Tetragonal Mg2CdZnS4 from first principles

Mg2CdZnS4 was modelled from Mg2CdZnO4 (P4mm; itself made from Mg3ZnO4 by substitution) by replacing O by S.

How was it computed?
We optimised the atoms and lattice with plane-wave PBEsol in Quantum ESPRESSO, keeping the symmetry. We then ran the hybrid HSE06@PBE (GPAW) on the result. For comparison we relaxed it with RPBE+D3+U (VASP; U = 5 eV on Zn d).

Computing times, on virtual CPUs of a shared server
Method | k-points | One run
PBEsol (Quantum ESPRESSO) | 7×7×3 | 2.6 min on 2 CPUs
RPBE+D3+U (VASP) | 7×7×3 | not given
mBJ (VASP) | 7×7×3 | not given
HSE06@PBE (GPAW) | 4×4×2 | not given
One run is the wall time to compute the 8-atom cell from scratch, at fixed geometry with those k-points, plus any analysis of its bands, orbitals and charges, which differs between methods.

A machine-learned potential finds that this structure, once disturbed, distorts and gains at least 39 meV per atom. The formation energy's elemental references include the S8 molecule.

Where are the atoms?
The crystal is tetragonal (P4mm). Its primitive cell in extended XYZ format, in Å:
8
Lattice="3.6857 0 0 0 3.6857 0 0 0 10.4192" pbc="T T T"
S 0 0 2.551
S 1.843 1.843 0.053
S 0 0 7.876
S 1.843 1.843 5.139
Mg 0 0 5.18
Mg 1.843 1.843 2.572
Zn 0 0 0.05
Cd 1.843 1.843 7.837

What does the calculation predict?
Method | Band gap (eV) | Formation energy (eV/atom) | Volume per atom (Å³) | Harmonic-mean electron mass (m_e)
PBEsol | 0.59 | −0.995 | 17.69 | n/a
HSE06@PBE | 1.57 | n/a | n/a | n/a
RPBE+D3+U | 0.81 | n/a | 18.06 | 0.324

In PBEsol the gap is indirect; the valence edge is mainly S p; the conduction edge is mainly Zn s and Mg s. mBJ in the program VASP disagrees on the band gap, giving 2.03 eV.

What is known of its stability?
At 0 K, PBEsol in the program VASP finds it unstable, with imaginary vibration at the zone centre (down to 48i cm⁻¹).